HfMn2Ni20P6 (Fm-3m)

The starting structure is that of Mn3Ni20P6 (Fm-3m), with the Mn on one of its sites replaced by Hf.

VASP relaxed the atoms and the lattice in PBE, with PBE PAW potentials (P, Mn_pv, Ni_pv, Hf_pv), a 520 eV cutoff, Gaussian smearing of 0.1 eV and 4×4×4 k-points along the computed cell's own vectors. The spins are collinear and spin–orbit coupling is left out, so no moment has an orbital part. An atom's moment is the part within a sphere round it, so the atoms' moments needn't add up to the cell's. In a test, such moments on V to Ni lay typically 0.2 to 0.4 μB from measured ordered moments. In a test, a search of spin orders like the one below ended with antiparallel spins for three in four known antiferromagnets, and with parallel ones for seven in eight ferromagnets.

Computing times, on virtual CPUs of a shared Intel Xeon server
Method | k-points | Work | Runs | Total CPU time
PBE (VASP) | 4×4×4 | 1 cell of 29 atoms, relaxed | 4 | 2.6 h
A total includes any relaxation, mostly from another method's geometry, and further runs for band edges, spin states, other properties or references, whose cells and meshes can differ.

The PBE formation energy is against the pure elements, each relaxed by the same method, and has no fitted corrections. In a test on known compounds, such values lay typically 0.05 eV per atom from measured enthalpies, and over 0.18 in one case of ten. It doesn't show whether the crystal is stable against other compounds.

The crystal is cubic (Fm-3m). Its 29-atom cell in JSON:
{"lattice_angstrom": [[0.0, 5.54, 5.54], [5.54, 0.0, 5.54], [5.54, 5.54, 0.0]], "species": ["P", "P", "P", "P", "P", "P", "Mn", "Mn", "Ni", "Ni", "Ni", "Ni", "Ni", "Ni", "Ni", "Ni", "Ni", "Ni", "Ni", "Ni", "Ni", "Ni", "Ni", "Ni", "Ni", "Ni", "Ni", "Ni", "Hf"], "fractional": [[0.7342, 0.2658, 0.7342], [0.2658, 0.7342, 0.2658], [0.2658, 0.7342, 0.7342], [0.2658, 0.2658, 0.7342], [0.7342, 0.7342, 0.2658], [0.7342, 0.2658, 0.2658], [0.75, 0.75, 0.75], [0.25, 0.25, 0.25], [0.382, 0.382, 0.854], [0.618, 0.618, 0.618], [0.0, 0.3488, 0.0], [0.3488, 0.0, 0.0], [0.0, 0.3488, 0.6512], [0.854, 0.382, 0.382], [0.3488, 0.0, 0.6512], [0.0, 0.0, 0.3488], [0.6512, 0.3488, 0.0], [0.0, 0.6512, 0.3488], [0.0, 0.0, 0.6512], [0.3488, 0.6512, 0.0], [0.6512, 0.0, 0.0], [0.0, 0.6512, 0.0], [0.382, 0.854, 0.382], [0.618, 0.618, 0.146], [0.618, 0.146, 0.618], [0.146, 0.618, 0.618], [0.382, 0.382, 0.382], [0.6512, 0.0, 0.3488], [0.0, 0.0, 0.0]]}

Spin moments in μB, in the same order of atoms:
PBE: 0.00 0.00 0.00 0.00 0.00 0.00 4.00 −4.00 −0.12 0.12 0.00 0.00 0.00 −0.12 0.00 0.00 0.00 0.00 0.00 0.00 0.00 0.00 −0.12 0.12 0.12 0.12 −0.12 0.00 0.00

Property | Method and value
Net spin moment of the 29-atom cell | PBE gives 0.00 μB
Formation energy | PBE gives −0.446 eV/atom
Volume | PBE gives 11.73 Å³ per atom

In PBE the state given has antiparallel spins that cancel, and no gap or one of under 0.1 eV. Its spins started with sizes of 4 μB on Mn. The crystal was first relaxed from a start with parallel spins, and one other pattern of signs was then tried at that geometry. That lay 2 meV per atom of Mn below the first state, so it was relaxed in its turn and is the one given. The first had parallel spins, with a net moment of 9.60 μB for this cell. So small a difference leaves the true order open. The relaxation kept the symmetry of the atoms and their starting spins. Any distortions of under 0.02 Å were then averaged out.